Relaxed structures: Rb2WCl6

In Rb2WCl6, every Rb atom was replaced by K or Cs. Each began in the structure of Rb2WCl6, and the atoms and the lattice relaxed within its symmetry.

Rb2WCl6 (Fm-3m), relaxed in PBEsol (our DFT code):
{"group": "Fm-3m", "cell": {"a": 9.853}, "sites": [["Cl", "24e", 0, 0, 0.2395], ["Rb", "8c", 0.25, 0.25, 0.25], ["W", "4a", 0, 0, 0]]}

K2WCl6 (Fm-3m), unstable to distortion according to a learned potential, relaxed in PBEsol (our DFT code):
{"group": "Fm-3m", "cell": {"a": 9.69}, "sites": [["Cl", "24e", 0, 0, 0.2431], ["K", "8c", 0.25, 0.25, 0.25], ["W", "4a", 0, 0, 0]]}

K2WCl6 (Fm-3m), unstable to distortion according to a learned potential, relaxed in r2SCAN (our DFT code):
{"group": "Fm-3m", "cell": {"a": 9.798}, "sites": [["Cl", "24e", 0, 0, 0.2417], ["K", "8c", 0.25, 0.25, 0.25], ["W", "4a", 0, 0, 0]]}

Cs2WCl6 (Fm-3m), relaxed in PBEsol (our DFT code):
{"group": "Fm-3m", "cell": {"a": 10.142}, "sites": [["Cl", "24e", 0, 0, 0.2331], ["Cs", "8c", 0.25, 0.25, 0.25], ["W", "4a", 0, 0, 0]]}

Cs2WCl6 (Fm-3m), relaxed in r2SCAN (our DFT code):
{"group": "Fm-3m", "cell": {"a": 10.313}, "sites": [["Cl", "24e", 0, 0, 0.2307], ["Cs", "8c", 0.25, 0.25, 0.25], ["W", "4a", 0, 0, 0]]}

Cs2WCl6 (Fm-3m), held on the lattice of Rb2WCl6, relaxed in PBEsol (our DFT code):
{"group": "Fm-3m", "cell": {"a": 9.853}, "sites": [["Cl", "24e", 0, 0, 0.2393], ["Cs", "8c", 0.25, 0.25, 0.25], ["W", "4a", 0, 0, 0]]}

Cs2WCl6 (Fm-3m), held on the lattice of Rb2WCl6, relaxed in PBE (VASP):
{"group": "Fm-3m", "cell": {"a": 10.199}, "sites": [["Cl", "24e", 0, 0, 0.2338], ["Cs", "8c", 0.25, 0.25, 0.25], ["W", "4a", 0, 0, 0]]}

Cs2WCl6 (Fm-3m), held on the lattice of Rb2WCl6, relaxed in r2SCAN (our DFT code):
{"group": "Fm-3m", "cell": {"a": 9.978}, "sites": [["Cl", "24e", 0, 0, 0.2377], ["Cs", "8c", 0.25, 0.25, 0.25], ["W", "4a", 0, 0, 0]]}
